Relaxed structures: AcGaF6

Hydrostatic pressure was applied to AcGaF6. The atoms and the lattice relaxed at each pressure.

AcGaF6 (R-3m), relaxed in r2SCAN+SOC:
{"group": "R-3m", "cell": {"a": 7.141, "c": 6.942}, "sites": [["Ac", "3b", 0, 0, 0.5], ["F", "18h", 0.0949, 0.5474, 0.8356], ["Ga", "3a", 0, 0, 0]]}

AcGaF6 (R-3m), at 4 GPa, relaxed in HSE06:
{"group": "R-3m", "cell": {"a": 7.071, "c": 6.892}, "sites": [["Ac", "3b", 0, 0, 0.5], ["F", "18h", 0.0941, 0.547, 0.8363], ["Ga", "3a", 0, 0, 0]]}

AcGaF6 (R-3m), at 4 GPa, relaxed in PBEsol:
{"group": "R-3m", "cell": {"a": 7.036, "c": 6.85}, "sites": [["Ac", "3b", 0, 0, 0.5], ["F", "18h", 0.0927, 0.5464, 0.8383], ["Ga", "3a", 0, 0, 0]]}

AcGaF6 (R-3m), at 4 GPa, relaxed in r2SCAN:
{"group": "R-3m", "cell": {"a": 7.06, "c": 6.875}, "sites": [["Ac", "3b", 0, 0, 0.5], ["F", "18h", 0.0935, 0.5468, 0.8361], ["Ga", "3a", 0, 0, 0]]}

AcGaF6 (R-3m), at 4 GPa, relaxed in r2SCAN+SOC:
{"group": "R-3m", "cell": {"a": 7.058, "c": 6.874}, "sites": [["Ac", "3b", 0, 0, 0.5], ["F", "18h", 0.0934, 0.5467, 0.8361], ["Ga", "3a", 0, 0, 0]]}

AcGaF6 (R-3m), at 8 GPa, relaxed in HSE06:
{"group": "R-3m", "cell": {"a": 6.997, "c": 6.83}, "sites": [["Ac", "3b", 0, 0, 0.5], ["F", "18h", 0.0928, 0.5464, 0.8368], ["Ga", "3a", 0, 0, 0]]}

AcGaF6 (R-3m), at 8 GPa, relaxed in PBEsol:
{"group": "R-3m", "cell": {"a": 6.965, "c": 6.79}, "sites": [["Ac", "3b", 0, 0, 0.5], ["F", "18h", 0.0916, 0.5458, 0.8387], ["Ga", "3a", 0, 0, 0]]}

AcGaF6 (R-3m), at 8 GPa, relaxed in r2SCAN+SOC:
{"group": "R-3m", "cell": {"a": 6.989, "c": 6.813}, "sites": [["Ac", "3b", 0, 0, 0.5], ["F", "18h", 0.0923, 0.5461, 0.8365], ["Ga", "3a", 0, 0, 0]]}

AcGaF6 (R-3m), at 12 GPa, relaxed in HSE06:
{"group": "R-3m", "cell": {"a": 6.935, "c": 6.773}, "sites": [["Ac", "3b", 0, 0, 0.5], ["F", "18h", 0.0918, 0.5459, 0.8373], ["Ga", "3a", 0, 0, 0]]}

AcGaF6 (R-3m), at 12 GPa, relaxed in PBEsol:
{"group": "R-3m", "cell": {"a": 6.905, "c": 6.736}, "sites": [["Ac", "3b", 0, 0, 0.5], ["F", "18h", 0.0907, 0.5453, 0.839], ["Ga", "3a", 0, 0, 0]]}

AcGaF6 (R-3m), at 12 GPa, relaxed in r2SCAN:
{"group": "R-3m", "cell": {"a": 6.932, "c": 6.759}, "sites": [["Ac", "3b", 0, 0, 0.5], ["F", "18h", 0.0915, 0.5457, 0.837], ["Ga", "3a", 0, 0, 0]]}

AcGaF6 (R-3m), at 12 GPa, relaxed in r2SCAN+SOC:
{"group": "R-3m", "cell": {"a": 6.93, "c": 6.758}, "sites": [["Ac", "3b", 0, 0, 0.5], ["F", "18h", 0.0914, 0.5457, 0.837], ["Ga", "3a", 0, 0, 0]]}

AcGaF6 (R-3m), at 16 GPa, relaxed in HSE06:
{"group": "R-3m", "cell": {"a": 6.881, "c": 6.722}, "sites": [["Ac", "3b", 0, 0, 0.5], ["F", "18h", 0.091, 0.5455, 0.8377], ["Ga", "3a", 0, 0, 0]]}

AcGaF6 (R-3m), at 16 GPa, relaxed in PBEsol:
{"group": "R-3m", "cell": {"a": 6.853, "c": 6.686}, "sites": [["Ac", "3b", 0, 0, 0.5], ["F", "18h", 0.0899, 0.5449, 0.8394], ["Ga", "3a", 0, 0, 0]]}

AcGaF6 (R-3m), at 16 GPa, relaxed in r2SCAN:
{"group": "R-3m", "cell": {"a": 6.88, "c": 6.708}, "sites": [["Ac", "3b", 0, 0, 0.5], ["F", "18h", 0.0907, 0.5453, 0.8373], ["Ga", "3a", 0, 0, 0]]}

AcGaF6 (R-3m), at 16 GPa, relaxed in r2SCAN+SOC:
{"group": "R-3m", "cell": {"a": 6.878, "c": 6.708}, "sites": [["Ac", "3b", 0, 0, 0.5], ["F", "18h", 0.0906, 0.5453, 0.8373], ["Ga", "3a", 0, 0, 0]]}
